MnGe3S2Te2 (R-3m)

This crystal was derived from SnGe3S2Te2 (R-3m; itself made from GeTe by substitution) by replacing Sn by Mn.

The geometry is from r2SCAN (VASP, 500 eV cutoff) under symmetry constraints. Values from PBEsol (VASP) and the machine-learned potential MACE-MPA-0 follow a separate relaxation.

Computing times, on virtual CPUs of a shared Intel Xeon server
Method | k-points | One run
r2SCAN (VASP) | 11×11×11 | not given
PBEsol (VASP) | 11×11×11 | not given
MACE-MPA-0 | n/a | under 1 s on 1 CPU
PBEsol+DMFT (w2dynamics) | 10×10×10 | 16 min on 8 CPUs
One run is the wall time to compute the 8-atom cell from scratch, at fixed geometry with those k-points, plus any analysis of its bands, orbitals and charges, which differs between methods. DMFT's k-points and times are for primitive cells, which can have fewer atoms, and one run covers its bands and all the iterations of its loop.

A machine-learned potential finds that this structure, once disturbed, distorts and gains at least 23 meV per atom. Spin-orbit coupling is left out of the properties listed below, though the crystal holds Te. The formation energy's elemental references include antiferromagnetic fcc Mn and the S8 molecule. The spins were started parallel, and another order may lie lower.

data_MnGe3S2Te2
_symmetry_space_group_name_H-M 'R-3m'
_symmetry_Int_Tables_number 166
_cell_length_a 4.003
_cell_length_b 4.003
_cell_length_c 38.892
_cell_angle_alpha 90
_cell_angle_beta 90
_cell_angle_gamma 120
loop_
_atom_site_label
_atom_site_fract_x
_atom_site_fract_y
_atom_site_fract_z
S1 0 0 0.3682
Ge1 0 0 0.2592
Ge2 0 0 0.5
Mn1 0 0 0
Te1 0 0 0.1201

Mn has 6 S at 2.68 Å.

Property | r2SCAN | PBEsol | MACE-MPA-0
Band gap (eV) | 0.23 | 0.00 | n/a
Formation energy (eV/atom) | −0.232 | −0.158 | −0.170
Spin moment per atom (μB) | 0.63 | 0.62 | n/a
Volume per atom (Å³) | 22.48 | 21.57 | 22.87
Bulk modulus (GPa) | n/a | n/a | 57

The r2SCAN gap is so narrow that the bands may be crossed or inverted. Dynamical mean-field theory (PBEsol+DMFT in w2dynamics; U = 6 eV and J = 0.76 eV on Mn d; a static U of 3 eV on S p and 2 eV on Te p) describes the paramagnet at 600 K. Such results depend on U and J, and a gap is typically 0.6 eV off. The paramagnet is an insulator, whose states are 11% Mn d just below the gap and 1% just above. It has a gap of about 0.7 eV and unscreened d moments of up to 4.8 μB.

At 0 K, MACE-MPA-0 finds it unstable, with imaginary vibration at the zone centre (down to 46i cm⁻¹).